Relaxed structures: AuNiO2

In AuNiO2, every Au atom was replaced by Na or Ag. Each began in the structure of AuNiO2, and the atoms and the lattice relaxed within its symmetry.

AuNiO2 (P63/mmc), spin-polarized, relaxed in PBEsol (Quantum ESPRESSO):
{"group": "P6_3/mmc", "cell": {"a": 2.918, "c": 12.103}, "sites": [["Au", "2c", "1/3", "2/3", 0.25], ["Ni", "2a", 0, 0, 0], ["O", "4f", "1/3", "2/3", 0.0797]]}

NaNiO2 (P63/mmc), spin-polarized, unstable to distortion according to a learned potential, relaxed in PBEsol (Quantum ESPRESSO) (doubtful):
{"group": "P6_3/mmc", "cell": {"a": 2.962, "c": 12.245}, "sites": [["Na", "2c", "1/3", "2/3", 0.25], ["Ni", "2a", 0, 0, 0], ["O", "4f", "1/3", "2/3", 0.0769]]}

AgNiO2 (P63/mmc), spin-polarized, relaxed in PBEsol (Quantum ESPRESSO):
{"group": "P6_3/mmc", "cell": {"a": 2.899, "c": 12.215}, "sites": [["Ag", "2c", "1/3", "2/3", 0.25], ["Ni", "2a", 0, 0, 0], ["O", "4f", "1/3", "2/3", 0.0788]]}

AgNiO2 (P63/mmc), held on the lattice of AuNiO2, spin-polarized, relaxed in PBEsol (Quantum ESPRESSO):
{"group": "P6_3/mmc", "cell": {"a": 2.917, "c": 12.103}, "sites": [["Ag", "2c", "1/3", "2/3", 0.25], ["Ni", "2a", 0, 0, 0], ["O", "4f", "1/3", "2/3", 0.0785]]}
